Relaxed structures: Co3Ni2Al5

The outermost plane of Al on both faces of a (101) film of Co3Ni2Al5 was replaced by Si, Cu or In. The film has 40 atoms in its cell. They relaxed, at the in-plane lattice that an earlier step gave it.

A (101) film of Co3Ni2Al5, about 11 Å thick ({510} on the underlying cubic axes), spin-polarized, relaxed in PBEsol:
40
Lattice="14.6789 0 0 0 2.8185 0 0 0 23.5183" pbc="T T F"
Al 8.266 0 6.567
Ni 1.385 1.409 6.614
Al 11.285 0 7.1
Co 4.095 1.409 7.076
Al 14.304 0 7.455
Co 6.698 1.409 7.605
Co 9.586 1.409 8.04
Al 2.431 0 8.183
Ni 12.579 1.409 8.573
Al 5.102 0 8.741
Al 7.881 0 9.219
Ni 0.68 1.409 9.318
Al 10.762 0 9.748
Co 3.448 1.409 9.911
Al 13.618 0 10.342
Co 6.239 1.409 10.388
Co 9.061 1.409 10.837
Al 1.794 0 10.998
Ni 11.895 1.409 11.447
Al 4.58 0 11.526
Al 7.393 0 11.992
Ni 0.078 1.409 12.071
Al 10.179 0 12.52
Co 2.912 1.409 12.681
Co 5.734 1.409 13.131
Al 13.034 0 13.176
Co 8.525 1.409 13.607
Al 1.211 0 13.77
Ni 11.293 1.409 14.201
Al 4.092 0 14.299
Al 6.871 0 14.777
Ni 14.073 1.409 14.945
Al 9.542 0 15.335
Co 2.387 1.409 15.478
Co 5.275 1.409 15.913
Al 12.348 0 16.063
Al 0.687 0 16.418
Co 7.878 1.409 16.443
Ni 10.588 1.409 16.904
Al 3.707 0 16.951

A (101) film of Co3Ni2Al5, about 11 Å thick ({510} on the underlying cubic axes), spin-polarized, relaxed in r2SCAN (doubtful):
40
Lattice="14.6789 0 0 0 2.8185 0 0 0 23.5183" pbc="T T F"
Ni 1.456 1.409 6.544
Al 8.343 0 6.56
Co 4.165 1.409 6.928
Al 11.323 0 7.03
Al 14.357 0 7.389
Co 6.697 1.409 7.562
Co 9.657 1.409 8.021
Al 2.443 0 8.154
Ni 12.617 1.409 8.523
Al 5.113 0 8.756
Al 7.923 0 9.215
Ni 0.661 1.409 9.268
Al 10.786 0 9.735
Co 3.434 1.409 9.873
Al 13.622 0 10.313
Co 6.252 1.409 10.386
Co 9.103 1.409 10.861
Al 1.778 0 10.977
Al 4.558 0 11.52
Ni 11.937 1.409 11.46
Al 7.415 0 11.999
Ni 0.036 1.409 12.058
Al 10.195 0 12.541
Co 2.87 1.409 12.658
Co 5.721 1.409 13.133
Al 13.03 0 13.205
Co 8.538 1.409 13.646
Al 1.187 0 13.783
Ni 11.312 1.409 14.25
Al 4.05 0 14.303
Al 6.86 0 14.762
Ni 14.034 1.409 14.996
Al 9.53 0 15.365
Co 2.316 1.409 15.497
Co 5.276 1.409 15.956
Al 12.295 0 16.129
Al 0.65 0 16.488
Co 7.807 1.409 16.59
Al 3.629 0 16.959
Ni 10.517 1.409 16.974

A (101) film of Co3Ni2Al5, about 11 Å thick ({510} on the underlying cubic axes), with Si for the outermost Al, spin-polarized, relaxed in PBEsol:
40
Lattice="14.6789 0 0 0 2.8185 0 0 0 23.3851" pbc="T T F"
Ni 1.395 1.409 6.537
Si 8.258 0 6.653
Al 11.299 0 7.012
Co 4.084 1.409 7.004
Al 14.316 0 7.381
Co 6.748 1.409 7.497
Co 9.539 1.409 7.923
Al 2.43 0 8.113
Ni 12.593 1.409 8.501
Al 5.103 0 8.656
Al 7.882 0 9.195
Ni 0.683 1.409 9.248
Al 10.767 0 9.668
Co 3.452 1.409 9.838
Al 13.621 0 10.273
Co 6.234 1.409 10.314
Co 9.074 1.409 10.777
Al 1.79 0 10.928
Ni 11.896 1.409 11.376
Al 4.576 0 11.454
Al 7.397 0 11.931
Ni 0.077 1.409 12.009
Al 10.183 0 12.458
Co 2.899 1.409 12.608
Al 13.031 0 13.112
Co 5.739 1.409 13.071
Co 8.521 1.409 13.547
Al 1.206 0 13.717
Ni 11.29 1.409 14.137
Al 4.091 0 14.191
Al 6.87 0 14.729
Ni 14.059 1.409 14.884
Al 9.543 0 15.272
Co 2.433 1.409 15.462
Co 5.225 1.409 15.888
Al 12.336 0 16.004
Al 0.673 0 16.373
Co 7.889 1.409 16.381
Si 3.715 0 16.732
Ni 10.578 1.409 16.848

A (101) film of Co3Ni2Al5, about 11 Å thick ({510} on the underlying cubic axes), with Cu for the outermost Al, spin-polarized, relaxed in PBEsol:
40
Lattice="14.6789 0 0 0 2.8185 0 0 0 23.3851" pbc="T T F"
Ni 1.376 1.409 6.538
Cu 8.419 0 6.566
Al 11.167 0 7.033
Co 4.19 1.409 7.006
Al 14.293 0 7.372
Co 6.588 1.409 7.433
Al 2.456 0 8.083
Co 9.631 1.409 8.127
Ni 12.554 1.409 8.448
Al 5.103 0 8.719
Al 7.866 0 9.092
Ni 0.682 1.409 9.223
Al 10.789 0 9.727
Co 3.437 1.409 9.839
Al 13.608 0 10.239
Co 6.25 1.409 10.326
Co 9.057 1.409 10.779
Al 1.787 0 10.922
Ni 11.925 1.409 11.418
Al 4.572 0 11.464
Al 7.401 0 11.921
Ni 0.048 1.409 11.967
Al 10.186 0 12.463
Co 2.916 1.409 12.606
Al 13.044 0 13.146
Co 5.723 1.409 13.059
Co 8.536 1.409 13.546
Al 1.184 0 13.658
Ni 11.291 1.409 14.162
Al 4.107 0 14.293
Al 6.87 0 14.666
Ni 14.098 1.409 14.937
Al 9.517 0 15.302
Co 2.342 1.409 15.258
Al 12.359 0 16.013
Co 5.385 1.409 15.952
Al 0.806 0 16.352
Co 7.783 1.409 16.379
Cu 3.554 0 16.819
Ni 10.597 1.409 16.848

A (101) film of Co3Ni2Al5, about 11 Å thick ({510} on the underlying cubic axes), with Cu for the outermost Al, spin-polarized, relaxed in r2SCAN (doubtful):
40
Lattice="14.6789 0 0 0 2.8185 0 0 0 23.3851" pbc="T T F"
Cu 8.543 0 6.513
Ni 1.427 1.409 6.51
Co 4.076 1.409 6.863
Al 11.284 0 6.958
Co 6.644 1.409 7.297
Al 14.324 0 7.352
Al 2.41 0 8.124
Co 9.704 1.409 8.067
Ni 12.585 1.409 8.479
Al 5.096 0 8.672
Al 7.903 0 9.086
Ni 0.647 1.409 9.229
Al 10.797 0 9.705
Co 3.447 1.409 9.825
Al 13.609 0 10.264
Co 6.259 1.409 10.291
Co 9.061 1.409 10.774
Al 1.797 0 10.924
Ni 11.91 1.409 11.405
Al 4.581 0 11.461
Al 7.391 0 11.924
Ni 0.063 1.409 11.98
Al 10.176 0 12.461
Co 2.912 1.409 12.611
Al 13.043 0 13.121
Co 5.714 1.409 13.094
Co 8.526 1.409 13.56
Al 1.176 0 13.68
Ni 11.326 1.409 14.156
Al 4.07 0 14.299
Al 6.877 0 14.713
Ni 14.067 1.409 14.906
Al 9.563 0 15.261
Co 2.269 1.409 15.319
Al 12.328 0 16.033
Co 5.329 1.409 16.088
Al 0.689 0 16.427
Co 7.897 1.409 16.522
Cu 3.43 0 16.873
Ni 10.546 1.409 16.875

A (101) film of Co3Ni2Al5, about 11 Å thick ({510} on the underlying cubic axes), with In for the outermost Al, spin-polarized, relaxed in PBEsol:
40
Lattice="14.6789 0 0 0 2.8185 0 0 0 23.3851" pbc="T T F"
In 8.249 0 6.079
Ni 1.392 1.409 6.552
Al 11.307 0 7.048
Co 4.117 1.409 7.021
Al 14.317 0 7.402
Co 6.617 1.409 7.537
Co 9.613 1.409 7.985
Al 2.433 0 8.123
Ni 12.595 1.409 8.524
Al 5.087 0 8.71
Al 7.881 0 9.089
Ni 0.688 1.409 9.267
Al 10.749 0 9.672
Co 3.438 1.409 9.86
Al 13.628 0 10.288
Co 6.246 1.409 10.321
Co 9.043 1.409 10.751
Al 1.798 0 10.956
Ni 11.89 1.409 11.362
Al 4.582 0 11.471
Al 7.391 0 11.914
Ni 0.083 1.409 12.023
Al 10.175 0 12.429
Co 2.93 1.409 12.634
Al 13.024 0 13.097
Co 5.726 1.409 13.065
Co 8.535 1.409 13.526
Al 1.224 0 13.713
Ni 11.285 1.409 14.118
Al 4.092 0 14.296
Al 6.886 0 14.675
Ni 14.057 1.409 14.862
Al 9.54 0 15.262
Co 2.36 1.409 15.4
Co 5.356 1.409 15.848
Al 12.335 0 15.983
Al 0.666 0 16.337
Co 7.856 1.409 16.364
Ni 10.581 1.409 16.833
In 3.724 0 17.306

A (101) film of Co3Ni2Al5, about 11 Å thick ({510} on the underlying cubic axes), with In for the outermost Al, spin-polarized, relaxed in r2SCAN (doubtful):
40
Lattice="14.6789 0 0 0 2.8185 0 0 0 23.3851" pbc="T T F"
In 8.436 0 5.963
Ni 1.452 1.409 6.496
Co 4.098 1.409 6.868
Al 11.381 0 6.979
Al 14.36 0 7.345
Co 6.64 1.409 7.386
Co 9.679 1.409 7.947
Al 2.422 0 8.117
Ni 12.633 1.409 8.499
Al 5.099 0 8.692
Al 7.926 0 9.101
Ni 0.656 1.409 9.23
Al 10.77 0 9.653
Co 3.434 1.409 9.823
Al 13.629 0 10.275
Co 6.253 1.409 10.303
Co 9.084 1.409 10.773
Al 1.789 0 10.935
Ni 11.919 1.409 11.372
Al 4.572 0 11.466
Al 7.401 0 11.919
Ni 0.054 1.409 12.013
Al 10.184 0 12.45
Co 2.888 1.409 12.613
Al 13.023 0 13.11
Co 5.72 1.409 13.082
Co 8.539 1.409 13.562
Al 1.202 0 13.732
Ni 11.317 1.409 14.155
Al 4.047 0 14.284
Al 6.874 0 14.693
Ni 14.019 1.409 14.886
Al 9.551 0 15.268
Co 2.293 1.409 15.438
Al 12.292 0 16.04
Co 5.333 1.409 15.999
Al 0.592 0 16.407
Co 7.874 1.409 16.517
Ni 10.521 1.409 16.89
In 3.537 0 17.422
